Crystal record: Al7As5Sb2 (Imm2)

The starting structure is that of AlAs (F-43m), with 2/7 of the As replaced by Sb in one ordered arrangement.

VASP relaxed the cell in r2SCAN, with PBE PAW potentials (Al, As, Sb), a 500 eV cutoff, Gaussian smearing of 0.02 eV. A copy was also relaxed with PBEsol (VASP) and the machine-learned potential SevenNet-l3i5+D3(BJ).

Computing times, on virtual CPUs of a shared Intel Xeon server
Method | k-points | One run
r2SCAN (VASP) | 6×6×6 | 3.7 min on 4 CPUs
PBEsol (VASP) | 6×6×6 | 3.7 min on 2 CPUs
MS1 (VASP) | 6×6×6 | 6.5 min on 2 CPUs
HSE06 (VASP) | 3×3×3 | 3.3 min on 16 CPUs
SevenNet-l3i5+D3(BJ) | n/a | under 1 s on 1 CPU
One run is the wall time to compute the 14-atom cell from scratch, at fixed geometry with those k-points, plus any analysis of its bands, orbitals and charges, which differs between methods. Semilocal runs correct the energies, forces and stresses of HSE06 (VASP) for a coarse k-mesh, and a single run's time leaves them out.

Method | Formation energy (eV/atom) | Bulk modulus (GPa)
r2SCAN | −0.500 | n/a
PBEsol | −0.322 | n/a
SevenNet-l3i5+D3(BJ) | −0.314 | 65

At 0 K, SevenNet-l3i5+D3(BJ) finds no imaginary vibration in a supercell of 56 atoms.

The crystal is orthorhombic (Imm2). Its primitive cell in extended XYZ format, in Å:
14
Lattice="-4.1166 0 0 0 0 -5.7985 2.0583 -14.4491 -2.8993" pbc="T T T"
Al -2.058 -1.981 -2.949
Al 0 0 -0.043
Al 0 -12.468 -5.848
Al -2.058 -10.521 -2.961
Al 0 -8.434 -5.651
Al -2.058 -6.015 -2.752
Al 0 -3.928 -5.86
As 0 -1.975 -4.356
As -2.058 0 -1.464
As -2.058 -12.474 -7.256
As 0 -10.513 -4.342
As -2.058 -3.936 -1.443
Sb -2.058 -8.336 -7.255
Sb 0 -6.113 -4.355